Relaxed structures: YSc4InN6

One point defect at a time was put into YSc4InN6: N vacancy (next to 1 In and 5 Sc); N vacancy (next to 2 In, 3 Sc and 1 Y); Sc vacancy (site 4 of 4). The perfect cell has 24 atoms. Its lattice was held, and the atoms relaxed.

YSc4InN6 (Pm), relaxed in r2SCAN:
{"group": "Pm", "cell": {"a": 5.644, "b": 3.254, "c": 7.934, "beta": 90.14}, "sites": [["In", "1a", 0.6655, 0, 0.6715], ["N", "1a", 0.0195, 0, 0.5051], ["N", "1a", 0.3242, 0, 0.8375], ["N", "1a", 0.657, 0, 0.1584], ["N", "1b", 0.1741, 0.5, 0.1626], ["N", "1b", 0.486, 0.5, 0.4987], ["N", "1b", 0.8389, 0.5, 0.8397], ["Sc", "1a", 0.0019, 0, 0.9942], ["Sc", "1a", 0.3316, 0, 0.3311], ["Sc", "1b", 0.1723, 0.5, 0.6679], ["Sc", "1b", 0.4963, 0.5, 0.9992], ["Y", "1b", 0.8327, 0.5, 0.334]]}

A neutral N vacancy (next to 1 In and 5 Sc) in YSc4InN6 (Pm), 24-atom cell, relaxed in r2SCAN:
23
Lattice="0 -6.5078 0 5.6444 -3.2539 -0.0069 -0.0097 3.2539 7.9338" pbc="T T T"
Sc 5.607 -3.254 0.031
N 0.856 -4.847 1.27
N 3.786 -3.254 1.304
N 0.856 -1.661 1.27
In 2.095 -6.508 2.47
In 1.87 -3.254 2.613
Sc 4.719 -4.786 2.701
Sc 4.719 -1.722 2.701
N 5.508 -6.508 3.899
N 5.524 -3.254 3.92
N 2.9 -4.876 3.986
N 2.9 -1.632 3.986
Sc 3.767 -6.508 5.264
Y 0.937 -4.874 5.265
Y 0.937 -1.634 5.265
Sc 3.753 -3.254 5.37
N 4.634 -4.868 6.676
N 1.924 -3.254 6.709
N 4.634 -1.64 6.676
N 1.892 0 6.7
Sc 2.777 -1.564 7.894
Sc 0.062 0 7.903
Sc 2.777 1.564 7.894

A neutral N vacancy (next to 1 In and 5 Sc) in YSc4InN6 (Pm), 24-atom cell, relaxed in PBEsol:
23
Lattice="0 -6.4689 0 5.6103 -3.2344 -0.0085 -0.012 3.2344 7.8803" pbc="T T T"
Sc 5.575 -3.234 0.025
N 0.845 -4.818 1.254
N 3.769 -3.234 1.289
N 0.845 -1.651 1.254
In 2.085 -6.469 2.451
In 1.859 -3.234 2.598
Sc 4.69 -4.759 2.677
Sc 4.69 -1.71 2.677
N 5.465 -6.469 3.876
N 5.482 -3.234 3.894
N 2.887 -4.848 3.967
N 2.887 -1.621 3.967
Sc 3.744 -6.469 5.228
Y 0.932 -4.845 5.228
Y 0.932 -1.624 5.228
Sc 3.73 -3.234 5.332
N 4.604 -4.837 6.631
N 4.604 -1.632 6.631
N 1.91 -3.234 6.664
N 1.877 0 6.658
Sc 2.757 -1.555 7.843
Sc 0.056 0 7.846
Sc 2.757 1.555 7.843

A neutral N vacancy (next to 2 In, 3 Sc and 1 Y) in YSc4InN6 (Pm), 24-atom cell, relaxed in r2SCAN:
23
Lattice="0 -6.5078 0 5.6444 -3.2539 -0.0069 -0.0097 3.2539 7.9338" pbc="T T T"
Sc 0.009 -6.485 0.033
Sc 2.823 -4.881 0.018
Sc 0.009 -3.277 0.033
N 0.879 -4.881 1.216
N 3.811 -6.488 1.284
N 3.811 -3.273 1.284
N 0.916 -1.627 1.308
Sc 4.783 -4.881 2.522
In 1.922 -6.457 2.634
In 1.922 -3.304 2.634
Sc 4.647 -1.627 2.633
N 5.473 -6.503 3.92
N 5.473 -3.259 3.92
N 2.903 -1.627 3.988
Y 0.913 -1.627 5.258
Y 0.908 1.627 5.289
Sc 3.789 -3.174 5.379
Sc 3.789 -0.08 5.379
N 4.623 -4.881 6.612
N 4.651 -1.627 6.614
N 1.921 -3.264 6.662
N 1.921 0.01 6.662
Sc 2.83 -4.881 7.924

A neutral N vacancy (next to 2 In, 3 Sc and 1 Y) in YSc4InN6 (Pm), 24-atom cell, relaxed in PBEsol:
23
Lattice="0 -6.4689 0 5.6103 -3.2344 -0.0085 -0.012 3.2344 7.8803" pbc="T T T"
Sc 0.008 -6.446 0.028
Sc 2.806 -4.852 0.019
Sc 0.008 -3.257 0.028
N 0.871 -4.852 1.2
N 3.795 -6.448 1.272
N 3.795 -3.255 1.272
N 0.908 -1.617 1.293
Sc 4.754 -4.852 2.502
In 1.908 -6.418 2.617
In 1.908 -3.286 2.617
Sc 4.619 -1.617 2.612
N 5.434 -6.465 3.896
N 5.434 -3.238 3.896
N 2.892 -1.617 3.97
Y 0.904 -1.617 5.225
Sc 3.761 -3.156 5.342
Sc 3.761 -0.078 5.342
Y 0.897 1.617 5.254
N 4.595 -4.852 6.57
N 1.909 -3.246 6.616
N 4.621 -1.617 6.567
N 1.909 0.011 6.616
Sc 2.811 -4.852 7.872

A neutral Sc vacancy (site 4 of 4) in YSc4InN6 (Pm), 24-atom cell, spin-polarized, relaxed in r2SCAN:
23
Lattice="0 -6.5078 0 5.6444 -3.2539 -0.0069 -0.0097 3.2539 7.9338" pbc="T T T"
Sc 5.618 -6.48 0.109
Sc 2.876 -4.881 0.058
Sc 5.618 -3.282 0.109
N 3.77 -6.6 1.199
N 3.77 -3.161 1.199
N 1.021 -1.627 1.185
N 0.921 -4.881 1.29
In 1.913 -6.509 2.581
In 1.913 -3.253 2.581
Sc 4.665 -1.627 2.624
N 5.548 -6.627 4
N 5.548 -3.135 4
N 2.874 -1.627 3.956
N 2.825 -4.881 4.05
Y 0.884 -1.627 5.216
Sc 3.765 -6.509 5.274
Sc 3.765 -3.253 5.274
Y 0.928 1.627 5.354
N 4.649 -4.881 6.6
N 1.931 -3.227 6.657
N 4.663 -1.627 6.672
N 1.931 -0.027 6.657
Sc 2.852 -4.881 7.904

A neutral Sc vacancy (site 4 of 4) in YSc4InN6 (Pm), 24-atom cell, spin-polarized, relaxed in PBEsol (doubtful):
23
Lattice="0 -6.4689 0 5.6103 -3.2344 -0.0085 -0.012 3.2344 7.8803" pbc="T T T"
Sc 5.589 -6.441 0.097
Sc 2.859 -4.852 0.062
Sc 5.589 -3.262 0.097
N 3.75 -6.567 1.178
N 3.75 -3.137 1.178
N 1.017 -1.617 1.171
N 0.907 -4.852 1.268
In 1.905 -6.459 2.578
In 1.905 -3.244 2.578
Sc 4.651 -1.617 2.614
N 2.871 -1.617 3.938
N 5.507 -6.596 3.978
N 2.806 -4.852 4.043
N 5.507 -3.108 3.978
Sc 3.738 -6.455 5.216
Sc 3.738 -3.248 5.216
Y 0.867 -1.617 5.152
Y 0.921 1.617 5.317
N 4.626 -4.852 6.549
N 1.91 -3.194 6.625
N 4.622 -1.617 6.645
N 1.91 -0.04 6.625
Sc 2.828 -4.852 7.855
